Relaxed structures: Zr3NbIn2C2

In Zr3NbIn2C2, every In atom was replaced by Mg or Al. Each began in the structure of Zr3NbIn2C2, and the atoms and the lattice relaxed within its symmetry.

Zr3NbIn2C2 (P3m1), relaxed in N12 (VASP):
{"group": "P3m1", "cell": {"a": 3.271, "c": 14.784}, "sites": [["C", "1c", "2/3", "1/3", 0.4318], ["C", "1c", "2/3", "1/3", 0.923], ["In", "1a", 0, 0, 0.6854], ["In", "1b", "1/3", "2/3", 0.178], ["Nb", "1b", "1/3", "2/3", 0.8468], ["Zr", "1a", 0, 0, 0.0074], ["Zr", "1a", 0, 0, 0.3484], ["Zr", "1b", "1/3", "2/3", 0.5158]]}

Zr3NbIn2C2 (P3m1), relaxed in HSE12 (our DFT code):
{"group": "P3m1", "cell": {"a": 3.297, "c": 14.824}, "sites": [["C", "1c", "2/3", "1/3", 0.4315], ["C", "1c", "2/3", "1/3", 0.9231], ["In", "1a", 0, 0, 0.6859], ["In", "1b", "1/3", "2/3", 0.1777], ["Nb", "1b", "1/3", "2/3", 0.8469], ["Zr", "1a", 0, 0, 0.0074], ["Zr", "1a", 0, 0, 0.3481], ["Zr", "1b", "1/3", "2/3", 0.5159]]}

Zr3NbIn2C2 (P3m1), relaxed in HSE06 (our DFT code):
{"group": "P3m1", "cell": {"a": 3.301, "c": 14.839}, "sites": [["C", "1c", "2/3", "1/3", 0.4316], ["C", "1c", "2/3", "1/3", 0.9231], ["In", "1a", 0, 0, 0.6859], ["In", "1b", "1/3", "2/3", 0.1777], ["Nb", "1b", "1/3", "2/3", 0.8469], ["Zr", "1a", 0, 0, 0.0074], ["Zr", "1a", 0, 0, 0.3481], ["Zr", "1b", "1/3", "2/3", 0.5159]]}

Zr3NbMg2C2 (P3m1), relaxed in PBEsol (our DFT code):
{"group": "P3m1", "cell": {"a": 3.263, "c": 15.482}, "sites": [["C", "1c", "2/3", "1/3", 0.4328], ["C", "1c", "2/3", "1/3", 0.9207], ["Mg", "1a", 0, 0, 0.688], ["Mg", "1b", "1/3", "2/3", 0.1774], ["Nb", "1b", "1/3", "2/3", 0.8494], ["Zr", "1a", 0, 0, 0.0026], ["Zr", "1a", 0, 0, 0.3522], ["Zr", "1b", "1/3", "2/3", 0.5134]]}

Zr3NbMg2C2 (P3m1), relaxed in N12 (VASP):
{"group": "P3m1", "cell": {"a": 3.249, "c": 15.434}, "sites": [["C", "1c", "2/3", "1/3", 0.4335], ["C", "1c", "2/3", "1/3", 0.9204], ["Mg", "1a", 0, 0, 0.6877], ["Mg", "1b", "1/3", "2/3", 0.1771], ["Nb", "1b", "1/3", "2/3", 0.8489], ["Zr", "1a", 0, 0, 0.0019], ["Zr", "1a", 0, 0, 0.353], ["Zr", "1b", "1/3", "2/3", 0.514]]}

Zr3NbMg2C2 (P3m1), relaxed in HSE12 (our DFT code):
{"group": "P3m1", "cell": {"a": 3.278, "c": 15.558}, "sites": [["C", "1c", "2/3", "1/3", 0.433], ["C", "1c", "2/3", "1/3", 0.9205], ["Mg", "1a", 0, 0, 0.6872], ["Mg", "1b", "1/3", "2/3", 0.1778], ["Nb", "1b", "1/3", "2/3", 0.8498], ["Zr", "1a", 0, 0, 0.0021], ["Zr", "1a", 0, 0, 0.3529], ["Zr", "1b", "1/3", "2/3", 0.5132]]}

Zr3NbMg2C2 (P3m1), relaxed in HSE06 (our DFT code):
{"group": "P3m1", "cell": {"a": 3.281, "c": 15.567}, "sites": [["C", "1c", "2/3", "1/3", 0.433], ["C", "1c", "2/3", "1/3", 0.9205], ["Mg", "1a", 0, 0, 0.6874], ["Mg", "1b", "1/3", "2/3", 0.1777], ["Nb", "1b", "1/3", "2/3", 0.8498], ["Zr", "1a", 0, 0, 0.002], ["Zr", "1a", 0, 0, 0.3529], ["Zr", "1b", "1/3", "2/3", 0.5132]]}

Zr3NbAl2C2 (P3m1), relaxed in N12 (VASP):
{"group": "P3m1", "cell": {"a": 3.223, "c": 14.335}, "sites": [["Al", "1a", 0, 0, 0.6855], ["Al", "1b", "1/3", "2/3", 0.1783], ["C", "1c", "2/3", "1/3", 0.4326], ["C", "1c", "2/3", "1/3", 0.9218], ["Nb", "1b", "1/3", "2/3", 0.8409], ["Zr", "1a", 0, 0, 0.0115], ["Zr", "1a", 0, 0, 0.3447], ["Zr", "1b", "1/3", "2/3", 0.5213]]}

Zr3NbAl2C2 (P3m1), relaxed in HSE12 (our DFT code):
{"group": "P3m1", "cell": {"a": 3.237, "c": 14.416}, "sites": [["Al", "1a", 0, 0, 0.6866], ["Al", "1b", "1/3", "2/3", 0.1782], ["C", "1c", "2/3", "1/3", 0.4324], ["C", "1c", "2/3", "1/3", 0.9216], ["Nb", "1b", "1/3", "2/3", 0.8396], ["Zr", "1a", 0, 0, 0.0118], ["Zr", "1a", 0, 0, 0.3445], ["Zr", "1b", "1/3", "2/3", 0.5219]]}

Zr3NbAl2C2 (P3m1), relaxed in HSE06 (our DFT code):
{"group": "P3m1", "cell": {"a": 3.24, "c": 14.427}, "sites": [["Al", "1a", 0, 0, 0.6865], ["Al", "1b", "1/3", "2/3", 0.1782], ["C", "1c", "2/3", "1/3", 0.4324], ["C", "1c", "2/3", "1/3", 0.9215], ["Nb", "1b", "1/3", "2/3", 0.8397], ["Zr", "1a", 0, 0, 0.0118], ["Zr", "1a", 0, 0, 0.3445], ["Zr", "1b", "1/3", "2/3", 0.5219]]}

Zr3NbAl2C2 (P3m1), held on the lattice of Zr3NbIn2C2, relaxed in r2SCAN (our DFT code):
{"group": "P3m1", "cell": {"a": 3.315, "c": 14.872}, "sites": [["Al", "1a", 0, 0, 0.6872], ["Al", "1b", "1/3", "2/3", 0.1779], ["C", "1c", "2/3", "1/3", 0.4325], ["C", "1c", "2/3", "1/3", 0.9212], ["Nb", "1b", "1/3", "2/3", 0.8418], ["Zr", "1a", 0, 0, 0.0095], ["Zr", "1a", 0, 0, 0.3464], ["Zr", "1b", "1/3", "2/3", 0.52]]}

Zr3NbAl2C2 (P3m1), held on the lattice of Zr3NbIn2C2, relaxed in PBEsol (our DFT code):
{"group": "P3m1", "cell": {"a": 3.284, "c": 14.765}, "sites": [["Al", "1a", 0, 0, 0.6868], ["Al", "1b", "1/3", "2/3", 0.178], ["C", "1c", "2/3", "1/3", 0.4327], ["C", "1c", "2/3", "1/3", 0.9213], ["Nb", "1b", "1/3", "2/3", 0.8419], ["Zr", "1a", 0, 0, 0.0094], ["Zr", "1a", 0, 0, 0.3466], ["Zr", "1b", "1/3", "2/3", 0.5199]]}

Zr3NbAl2C2 (P3m1), held on the lattice of Zr3NbIn2C2, relaxed in N12 (VASP):
{"group": "P3m1", "cell": {"a": 3.272, "c": 14.778}, "sites": [["Al", "1a", 0, 0, 0.6862], ["Al", "1b", "1/3", "2/3", 0.1783], ["C", "1c", "2/3", "1/3", 0.4326], ["C", "1c", "2/3", "1/3", 0.9216], ["Nb", "1b", "1/3", "2/3", 0.8429], ["Zr", "1a", 0, 0, 0.009], ["Zr", "1a", 0, 0, 0.347], ["Zr", "1b", "1/3", "2/3", 0.519]]}

Zr3NbAl2C2 (P3m1), held on the lattice of Zr3NbIn2C2, relaxed in HSE12 (our DFT code):
{"group": "P3m1", "cell": {"a": 3.297, "c": 14.825}, "sites": [["Al", "1a", 0, 0, 0.6875], ["Al", "1b", "1/3", "2/3", 0.1781], ["C", "1c", "2/3", "1/3", 0.4325], ["C", "1c", "2/3", "1/3", 0.9213], ["Nb", "1b", "1/3", "2/3", 0.8413], ["Zr", "1a", 0, 0, 0.0093], ["Zr", "1a", 0, 0, 0.3469], ["Zr", "1b", "1/3", "2/3", 0.5196]]}

Zr3NbAl2C2 (P3m1), held on the lattice of Zr3NbIn2C2, relaxed in HSE06 (our DFT code):
{"group": "P3m1", "cell": {"a": 3.3, "c": 14.839}, "sites": [["Al", "1a", 0, 0, 0.6874], ["Al", "1b", "1/3", "2/3", 0.1781], ["C", "1c", "2/3", "1/3", 0.4325], ["C", "1c", "2/3", "1/3", 0.9213], ["Nb", "1b", "1/3", "2/3", 0.8416], ["Zr", "1a", 0, 0, 0.0093], ["Zr", "1a", 0, 0, 0.3469], ["Zr", "1b", "1/3", "2/3", 0.5196]]}
